Computed properties of SrBaPbF6 (P3m1)

SrBaPbF6 was modelled from SrCa2F6 (P-3m1; itself made from CaF2 by substitution) by replacing Ca by Ba, then replacing 50% of the Ba by Pb in an ordered pattern.

Structure relaxed by PBEsol in our DFT code. Also run on that structure: the hybrid HSE06@PBE (GPAW) and GLLB-SC (GPAW). Relaxed separately: the machine-learned potential SevenNet-0.

Computing times, on virtual CPUs of a shared Intel Xeon (Granite Rapids) server
Method | k-points | One run
PBEsol (our DFT code) | 7×7×3 | not given
GLLB-SC (GPAW) | 7×7×3 | 1.7 min on 2 CPUs
HSE06@PBE (GPAW) | 4×4×2 | 2.6 min on 2 CPUs
SevenNet-0 | n/a | under 1 s on 1 CPU
One run is the wall time to compute the 9-atom cell from scratch, at fixed geometry with those k-points, plus any analysis of its bands, orbitals and charges, which differs between methods.

The HSE06@PBE k-mesh misses a band edge, which was reached by a step of 0.09 eV along the PBEsol bands. Spin-orbit coupling is left out of the properties listed below, though the crystal holds Pb.

The crystal is trigonal (P3m1). Its primitive cell in POSCAR format:
SrBaPbF6
1.0
0 2.1016 -3.6401
0 2.1016 3.6401
10.2496 0 0
F Pb Ba Sr
6 1 1 1
Direct
0.3333 0.6667 0.5806
0 0 0.7445
0 0 0.2633
0.6667 0.3333 0.4295
0.6667 0.3333 0.9064
0.3333 0.6667 0.0774
0.3333 0.6667 0.8253
0.6667 0.3333 0.1686
0 0 0.5045

Ba has 8 F at 2.60 to 2.69 Å; Sr has 8 F at 2.46 to 2.55 Å; Pb has 8 F at 2.51 to 2.58 Å.

At 0 K, PBEsol finds no imaginary vibration at the zone centre.

Property | Method and value
Band gap (eV) | PBEsol gives 4.77, HSE06@PBE gives 6.16, GLLB-SC gives 8.06
Formation energy (eV/atom) | PBEsol gives −3.394, SevenNet-0 gives −3.381
Volume per atom (Å³) | PBEsol gives 17.42, SevenNet-0 gives 18.47
Mean static permittivity | PBEsol gives 15.7
Bulk modulus (GPa) | PBEsol gives 69, SevenNet-0 gives 62
Harmonic-mean electron mass (m_e) | PBEsol gives 0.712, GLLB-SC gives 1.207

In PBEsol the gap is indirect; the valence edge is mainly F p and Pb s.